Ag4InGa (C2/m)

This crystal was derived from Ag2Al (Cmcm) by replacing Al by Tl, then replacing Tl by In, then making a 2 + 2 superlattice of In and Ga (001) planes ({0001} on the underlying hexagonal axes).

Method
r2SCAN: meta-GGA DFT (our DFT code), gave the structure
PBEsol: plane-wave DFT (our DFT code), relaxed for itself
MACE-MPA-0: machine-learned potential, relaxed for itself
HSEsol: hybrid DFT (our DFT code), relaxed for itself

Computing times, on virtual CPUs of a shared AMD EPYC server
Method | k-points | One run
r2SCAN (our DFT code) | 8×8×4 | 2 min on 2 CPUs
r2SCAN (GPAW) | 8×8×4 | not given
PBEsol (our DFT code) | 8×8×4 | 2.1 min on 1 CPU
r2SCAN+SOC (our DFT code) | 8×8×4 | 2.9 min on 8 CPUs
mBEEF (VASP) | 8×8×4 | not given
HSE06 (our DFT code) | 8×8×4 | 76 s on 16 CPUs
HSEsol (our DFT code) | 8×8×4 | 78 s on 12 CPUs
MACE-MPA-0 | n/a | under 1 s on 1 CPU
One run is the wall time to compute the 12-atom cell from scratch, at fixed geometry with those k-points, plus any analysis of its bands, orbitals and charges, which differs between methods.

HSEsol tends to make a metal's bands too wide and its moments too large, so a GGA is often nearer to measurement. HSEsol is HSE06's screened hybrid on PBEsol in place of PBE. The density of states is a broadened average over interpolated bands, and can be 20% or more from the value at the Fermi level itself. The k-mesh alone can make changes of about 3% in the density of states, so its trend here is hardly resolved. A review of the runs doubts the density of states from r2SCAN (our DFT code), r2SCAN+SOC (our DFT code), PBEsol (our DFT code), mBEEF (VASP), HSE06 (our DFT code) and HSEsol (our DFT code), as the k-mesh, or the interpolation on it, may be too coarse.

Structure
The crystal is monoclinic, C2/m (No. 12), with a = 5.157 Å, b = 8.794 Å, c = 9.482 Å, β = 90.3°. Its sites are Ga 4i (0.319, 0, 0.118); In 4i (0.322, 0, 0.631); Ag 8j (0.329, 0.332, 0.121), 8j (0.175, 0.167, 0.371).

Properties
Method | Formation energy (eV/atom) | Volume per atom (Å³) | Bulk modulus (GPa) | Density of states within 0.4 eV of E_F (states/eV per atom)
r2SCAN | −0.013 | 17.92 | n/a | 0.28
PBEsol | −0.052 | 17.37 | 99 | 0.29
MACE-MPA-0 | −0.035 | 18.67 | 65 | n/a
HSEsol | n/a | 17.42 | n/a | 0.24

It has no band gap in r2SCAN. It has none in HSE06 or HSEsol either.

Stability
At 0 K, PBEsol finds no imaginary vibration at the zone centre.